Relaxed structures: Ag6Cu

One point defect at a time was put into Ag6Cu: Ag vacancy (site 2 of 3); Cu-on-Ag antisite (site 2 of 3). The perfect cell has 35 atoms. Its lattice was held, and the atoms relaxed.

Ag6Cu (I4/mmm), relaxed in r2SCAN:
{"group": "I4/mmm", "cell": {"a": 2.893, "c": 27.519}, "sites": [["Ag", "4e", 0, 0, 0.1378], ["Ag", "4e", 0, 0, 0.2875], ["Ag", "4e", 0, 0, 0.4371], ["Cu", "2a", 0, 0, 0]]}

Ag6Cu (I4/mmm), relaxed in PBEsol:
{"group": "I4/mmm", "cell": {"a": 2.858, "c": 27.268}, "sites": [["Ag", "4e", 0, 0, 0.1381], ["Ag", "4e", 0, 0, 0.2873], ["Ag", "4e", 0, 0, 0.4366], ["Cu", "2a", 0, 0, 0]]}

Ag6Cu (I4/mmm), relaxed in r2SCAN+D3(BJ):
{"group": "I4/mmm", "cell": {"a": 2.87, "c": 27.287}, "sites": [["Ag", "4e", 0, 0, 0.1378], ["Ag", "4e", 0, 0, 0.2874], ["Ag", "4e", 0, 0, 0.437], ["Cu", "2a", 0, 0, 0]]}

A neutral Ag vacancy (site 2 of 3) in Ag6Cu (I4/mmm), 35-atom cell, relaxed in r2SCAN:
{"group": "I4", "cell": {"a": 6.469, "c": 27.519}, "sites": [["Ag", "2a", 0, 0, 0.2364], ["Ag", "2a", 0, 0, 0.3629], ["Ag", "2a", 0, 0, 0.5134], ["Ag", "2a", 0, 0, 0.6614], ["Ag", "2a", 0, 0, 0.9387], ["Ag", "8c", 0.0983, 0.298, 0.161], ["Ag", "8c", 0.0983, 0.2981, 0.0138], ["Ag", "8c", 0.0999, 0.3, 0.863], ["Ag", "8c", 0.101, 0.2997, 0.7366], ["Ag", "8c", 0.1012, 0.2997, 0.4383], ["Ag", "8c", 0.1038, 0.3025, 0.5875], ["Cu", "2a", 0, 0, 0.7998], ["Cu", "8c", 0.0996, 0.3004, 0.2998]]}

A neutral Ag vacancy (site 2 of 3) in Ag6Cu (I4/mmm), 35-atom cell, relaxed in PBEsol:
{"group": "I4", "cell": {"a": 6.39, "c": 27.268}, "sites": [["Ag", "2a", 0, 0, 0.2359], ["Ag", "2a", 0, 0, 0.3635], ["Ag", "2a", 0, 0, 0.5135], ["Ag", "2a", 0, 0, 0.661], ["Ag", "2a", 0, 0, 0.939], ["Ag", "8c", 0.0983, 0.2981, 0.1607], ["Ag", "8c", 0.0983, 0.2981, 0.0139], ["Ag", "8c", 0.0999, 0.3, 0.8636], ["Ag", "8c", 0.1009, 0.2997, 0.736], ["Ag", "8c", 0.101, 0.2997, 0.4387], ["Ag", "8c", 0.104, 0.3023, 0.5873], ["Cu", "2a", 0, 0, 0.7998], ["Cu", "8c", 0.0997, 0.3004, 0.2998]]}

A neutral Ag vacancy (site 2 of 3) in Ag6Cu (I4/mmm), 35-atom cell, relaxed in r2SCAN+D3(BJ):
{"group": "I4", "cell": {"a": 6.417, "c": 27.287}, "sites": [["Ag", "2a", 0, 0, 0.2363], ["Ag", "2a", 0, 0, 0.3631], ["Ag", "2a", 0, 0, 0.5135], ["Ag", "2a", 0, 0, 0.6613], ["Ag", "2a", 0, 0, 0.9387], ["Ag", "8c", 0.098, 0.2975, 0.1608], ["Ag", "8c", 0.098, 0.2975, 0.014], ["Ag", "8c", 0.0999, 0.3, 0.8631], ["Ag", "8c", 0.1009, 0.2997, 0.7363], ["Ag", "8c", 0.101, 0.2997, 0.4385], ["Ag", "8c", 0.1051, 0.3026, 0.5875], ["Cu", "2a", 0, 0, 0.7998], ["Cu", "8c", 0.0997, 0.3006, 0.2998]]}

A neutral Cu-on-Ag antisite (site 2 of 3) in Ag6Cu (I4/mmm), 35-atom cell, relaxed in r2SCAN:
{"group": "I4", "cell": {"a": 6.469, "c": 27.519}, "sites": [["Ag", "2a", 0, 0, 0.237], ["Ag", "2a", 0, 0, 0.363], ["Ag", "2a", 0, 0, 0.5135], ["Ag", "2a", 0, 0, 0.6613], ["Ag", "2a", 0, 0, 0.938], ["Ag", "8c", 0.098, 0.2967, 0.1608], ["Ag", "8c", 0.098, 0.2967, 0.014], ["Ag", "8c", 0.0995, 0.3002, 0.4387], ["Ag", "8c", 0.0998, 0.3001, 0.7362], ["Ag", "8c", 0.1003, 0.3001, 0.8631], ["Ag", "8c", 0.1077, 0.3017, 0.5875], ["Cu", "2a", 0, 0, 0.0876], ["Cu", "2a", 0, 0, 0.7997], ["Cu", "8c", 0.1003, 0.301, 0.2997]]}

A neutral Cu-on-Ag antisite (site 2 of 3) in Ag6Cu (I4/mmm), 35-atom cell, relaxed in PBEsol:
{"group": "I4", "cell": {"a": 6.39, "c": 27.268}, "sites": [["Ag", "2a", 0, 0, 0.2364], ["Ag", "2a", 0, 0, 0.3636], ["Ag", "2a", 0, 0, 0.5135], ["Ag", "2a", 0, 0, 0.661], ["Ag", "2a", 0, 0, 0.9384], ["Ag", "8c", 0.0981, 0.297, 0.1605], ["Ag", "8c", 0.0982, 0.297, 0.014], ["Ag", "8c", 0.0996, 0.3001, 0.439], ["Ag", "8c", 0.0999, 0.3001, 0.7357], ["Ag", "8c", 0.1003, 0.3001, 0.8637], ["Ag", "8c", 0.1069, 0.3016, 0.5873], ["Cu", "2a", 0, 0, 0.0874], ["Cu", "2a", 0, 0, 0.7997], ["Cu", "8c", 0.1003, 0.3008, 0.2997]]}

A neutral Cu-on-Ag antisite (site 2 of 3) in Ag6Cu (I4/mmm), 35-atom cell, relaxed in r2SCAN+D3(BJ):
{"group": "I4", "cell": {"a": 6.417, "c": 27.287}, "sites": [["Ag", "2a", 0, 0, 0.2369], ["Ag", "2a", 0, 0, 0.3631], ["Ag", "2a", 0, 0, 0.5135], ["Ag", "2a", 0, 0, 0.6612], ["Ag", "2a", 0, 0, 0.9381], ["Ag", "8c", 0.098, 0.2968, 0.1607], ["Ag", "8c", 0.0981, 0.2968, 0.014], ["Ag", "8c", 0.0995, 0.3002, 0.4387], ["Ag", "8c", 0.0998, 0.3001, 0.7361], ["Ag", "8c", 0.1003, 0.3001, 0.8632], ["Ag", "8c", 0.1075, 0.3017, 0.5874], ["Cu", "2a", 0, 0, 0.0876], ["Cu", "2a", 0, 0, 0.7997], ["Cu", "8c", 0.1003, 0.3009, 0.2997]]}
